Relaxed structures: Ge3Si3N8

In Ge3Si3N8, one N atom in 16 (next to 3 Ge) was replaced by C or S. All runs used one cell of 28 atoms, in which the atoms and the lattice relaxed.

S substituting for N (next to 3 Ge) in Ge3Si3N8 (P-6), 1 in 16, relaxed in PBEsol (GPAW):
{"group": "P-6", "cell": {"a": 8.013, "c": 6.075}, "sites": [["Ge", "3j", 0.17, 0.7681, 0], ["Ge", "3k", 0.141, 0.7979, 0.5], ["N", "1c", "1/3", "2/3", 0], ["N", "2i", "2/3", "1/3", 0.2449], ["N", "3j", 0.3553, 0.0331, 0], ["N", "3k", 0.3504, 0.0526, 0.5], ["N", "6l", 0.0082, 0.7096, 0.239], ["S", "1d", "1/3", "2/3", 0.5], ["Si", "6l", 0.4176, 0.1745, 0.2433]]}
